Relaxed structures: Sn3Si7

A uniaxial stress strained Sn3Si7 along [001]. Positive strain is tensile. The atoms and the rest of the lattice relaxed, so that the only stress is the imposed one.

Sn3Si7 (I-4m2), relaxed in PBEsol (VASP):
{"group": "I-4m2", "cell": {"a": 4.049, "c": 29.01}, "sites": [["Si", "2c", 0, 0.5, 0.25], ["Si", "4e", 0, 0, 0.2059], ["Si", "4e", 0, 0, 0.3824], ["Si", "4f", 0, 0.5, 0.6616], ["Sn", "2a", 0, 0, 0], ["Sn", "4f", 0, 0.5, 0.0638]]}

Sn3Si7 (I-4m2), -1.5% uniaxial strain along [001], relaxed in r2SCAN (VASP):
{"group": "I-4m2", "cell": {"a": 4.075, "c": 28.706}, "sites": [["Si", "2d", 0, 0.5, 0.75], ["Si", "4e", 0, 0, 0.1169], ["Si", "4e", 0, 0, 0.2944], ["Si", "4f", 0, 0.5, 0.1611], ["Sn", "2b", 0, 0, 0.5], ["Sn", "4f", 0, 0.5, 0.5633]]}

Sn3Si7 (I-4m2), -1.5% uniaxial strain along [001], relaxed in PBEsol (VASP):
{"group": "I-4m2", "cell": {"a": 4.067, "c": 28.577}, "sites": [["Si", "2c", 0, 0.5, 0.25], ["Si", "4e", 0, 0, 0.206], ["Si", "4e", 0, 0, 0.3822], ["Si", "4f", 0, 0.5, 0.6618], ["Sn", "2a", 0, 0, 0], ["Sn", "4f", 0, 0.5, 0.0639]]}

Sn3Si7 (I-4m2), -0.75% uniaxial strain along [001], relaxed in r2SCAN (VASP):
{"group": "I-4m2", "cell": {"a": 4.066, "c": 28.925}, "sites": [["Si", "2c", 0, 0.5, 0.25], ["Si", "4e", 0, 0, 0.2056], ["Si", "4e", 0, 0, 0.3831], ["Si", "4f", 0, 0.5, 0.661], ["Sn", "2a", 0, 0, 0], ["Sn", "4f", 0, 0.5, 0.0632]]}

Sn3Si7 (I-4m2), -0.75% uniaxial strain along [001], relaxed in PBEsol (VASP):
{"group": "I-4m2", "cell": {"a": 4.058, "c": 28.794}, "sites": [["Si", "2c", 0, 0.5, 0.25], ["Si", "4e", 0, 0, 0.206], ["Si", "4e", 0, 0, 0.3824], ["Si", "4f", 0, 0.5, 0.6617], ["Sn", "2a", 0, 0, 0], ["Sn", "4f", 0, 0.5, 0.0639]]}

Sn3Si7 (I-4m2), +0.75% uniaxial strain along [001], relaxed in r2SCAN (VASP):
{"group": "I-4m2", "cell": {"a": 4.049, "c": 29.362}, "sites": [["Si", "2c", 0, 0.5, 0.25], ["Si", "4e", 0, 0, 0.2055], ["Si", "4e", 0, 0, 0.3833], ["Si", "4f", 0, 0.5, 0.6609], ["Sn", "2a", 0, 0, 0], ["Sn", "4f", 0, 0.5, 0.0632]]}

Sn3Si7 (I-4m2), +0.75% uniaxial strain along [001], relaxed in PBEsol (VASP):
{"group": "I-4m2", "cell": {"a": 4.039, "c": 29.23}, "sites": [["Si", "2c", 0, 0.5, 0.25], ["Si", "4e", 0, 0, 0.2059], ["Si", "4e", 0, 0, 0.3825], ["Si", "4f", 0, 0.5, 0.6616], ["Sn", "2a", 0, 0, 0], ["Sn", "4f", 0, 0.5, 0.0638]]}

Sn3Si7 (I-4m2), +1.5% uniaxial strain along [001], relaxed in r2SCAN (VASP):
{"group": "I-4m2", "cell": {"a": 4.04, "c": 29.581}, "sites": [["Si", "2c", 0, 0.5, 0.25], ["Si", "4e", 0, 0, 0.2055], ["Si", "4e", 0, 0, 0.3833], ["Si", "4f", 0, 0.5, 0.6609], ["Sn", "2a", 0, 0, 0], ["Sn", "4f", 0, 0.5, 0.0631]]}

Sn3Si7 (I-4m2), +1.5% uniaxial strain along [001], relaxed in PBEsol (VASP):
{"group": "I-4m2", "cell": {"a": 4.03, "c": 29.447}, "sites": [["Si", "2c", 0, 0.5, 0.25], ["Si", "4e", 0, 0, 0.2059], ["Si", "4e", 0, 0, 0.3826], ["Si", "4f", 0, 0.5, 0.6615], ["Sn", "2a", 0, 0, 0], ["Sn", "4f", 0, 0.5, 0.0638]]}

Sn3Si7 (I-4m2), +1.5% uniaxial strain along [001], other dimensions held, relaxed in r2SCAN (VASP):
{"group": "I-4m2", "cell": {"a": 4.057, "c": 29.581}, "sites": [["Si", "2c", 0, 0.5, 0.25], ["Si", "4e", 0, 0, 0.2055], ["Si", "4e", 0, 0, 0.3834], ["Si", "4f", 0, 0.5, 0.6609], ["Sn", "2a", 0, 0, 0], ["Sn", "4f", 0, 0.5, 0.0631]]}

Sn3Si7 (I-4m2), +1.5% uniaxial strain along [001], other dimensions held, relaxed in PBEsol (VASP):
{"group": "I-4m2", "cell": {"a": 4.048, "c": 29.447}, "sites": [["Si", "2d", 0, 0.5, 0.75], ["Si", "4e", 0, 0, 0.1174], ["Si", "4e", 0, 0, 0.2941], ["Si", "4f", 0, 0.5, 0.1615], ["Sn", "2b", 0, 0, 0.5], ["Sn", "4f", 0, 0.5, 0.5637]]}
